Crystal record: Hf3Ta4N7 (C2/m)

Hf3Ta4N7 was derived from Hf3Nb4N7 (C2/m; itself made from NbN by substitution) by replacing Nb by Ta.

The geometry is from r2SCAN (500 eV cutoff) under symmetry constraints. Values from the hybrid HSE06, PBEsol and the machine-learned potential MACE-MPA-0 follow a separate relaxation.

Computing times, on virtual CPUs of a shared AMD EPYC server
Method | k-points | One run
r2SCAN | 11×11×4 | 1.9 min on 2 CPUs
PBEsol | 11×11×4 | 1.7 min on 1 CPU
r2SCAN+SOC | 11×11×4 | 92 s on 6 CPUs
HSE06 | 10×10×4 | 61 s on 12 CPUs
HISS | 10×10×4 | 61 s on 12 CPUs
MACE-MPA-0 | n/a | under 1 s on 1 CPU
One run is the wall time to compute the 14-atom cell from scratch, at fixed geometry with those k-points, plus any analysis of its bands, orbitals and charges, which differs between methods.

HSE06 tends to make a metal's bands too wide and its moments too large, so a GGA is often nearer to measurement. The density of states is a broadened average over interpolated bands, and can be 20% or more from the value at the Fermi level itself.

Monoclinic, C2/m (No. 12), with a = 10.320 Å, b = 3.128 Å, c = 9.689 Å, β = 93.8°
N 4i (0.2157, 0, 0.369), 2d (0, 1/2, 1/2), 4i (0.0727, 0, 0.788), 4i (0.6434, 0, 0.057)
Ta 4i (0.5865, 0, 0.279), 4i (0.2669, 0, 0.153)
Hf 4i (0.1384, 0, 0.577), 2a (0, 0, 0)

Formation energy (eV/atom): r2SCAN gives −1.410, HSE06 gives −1.323, PBEsol gives −1.424, MACE-MPA-0 gives −1.332
Volume per atom (Å³): r2SCAN gives 11.15, HSE06 gives 11.08, PBEsol gives 10.89, MACE-MPA-0 gives 11.30
Bulk modulus (GPa): r2SCAN gives 286, PBEsol gives 305, MACE-MPA-0 gives 315
Density of states within 0.4 eV of E_F (states/eV per atom): r2SCAN gives 0.24, HSE06 gives 0.18, PBEsol gives 0.30
Shear modulus (GPa): r2SCAN gives 136, PBEsol gives 137, MACE-MPA-0 gives 95
Debye temperature from elasticity (K): r2SCAN gives 456, PBEsol gives 456, MACE-MPA-0 gives 386

It has no band gap in r2SCAN, and the states at the Fermi level are mainly Ta d and Hf d. It has none in HSE06 or HISS either.

At 0 K, PBEsol finds no imaginary vibration at the zone centre.